Relaxed structures: Ag3AsSe4

In Ag3AsSe4, one As atom in 4 was replaced by Si or Ge. All runs used one cell of 32 atoms, in which the atoms and the lattice relaxed.

Si substituting for As in Ag3AsSe4 (P-43m), 1 in 4, relaxed in r2SCAN:
{"group": "I-43m", "cell": {"a": 11.837}, "sites": [["Ag", "24g", 0.0028, 0.2461, 0.2461], ["As", "6b", 0, 0, 0.5], ["Se", "8c", 0.1118, 0.1118, 0.8882], ["Se", "24g", 0.1131, 0.3825, 0.6175], ["Si", "2a", 0, 0, 0]]}

Si substituting for As in Ag3AsSe4 (P-43m), 1 in 4, relaxed in PBEsol:
{"group": "I-43m", "cell": {"a": 11.7}, "sites": [["Ag", "24g", 0.0018, 0.2472, 0.2472], ["As", "6b", 0, 0, 0.5], ["Se", "8c", 0.1139, 0.1139, 0.8861], ["Se", "24g", 0.1176, 0.3793, 0.6207], ["Si", "2a", 0, 0, 0]]}

Ge substituting for As in Ag3AsSe4 (P-43m), 1 in 4, relaxed in r2SCAN:
{"group": "I-43m", "cell": {"a": 11.861}, "sites": [["Ag", "24g", 0.0019, 0.2478, 0.2478], ["As", "6b", 0, 0, 0.5], ["Ge", "2a", 0, 0, 0], ["Se", "8c", 0.1162, 0.1162, 0.8838], ["Se", "24g", 0.1141, 0.3828, 0.6172]]}

Ge substituting for As in Ag3AsSe4 (P-43m), 1 in 4, relaxed in PBEsol:
{"group": "I-43m", "cell": {"a": 11.726}, "sites": [["Ag", "24g", 0.0014, 0.2486, 0.2486], ["As", "6b", 0, 0, 0.5], ["Ge", "2a", 0, 0, 0], ["Se", "8c", 0.1186, 0.1186, 0.8814], ["Se", "24g", 0.1182, 0.3796, 0.6204]]}
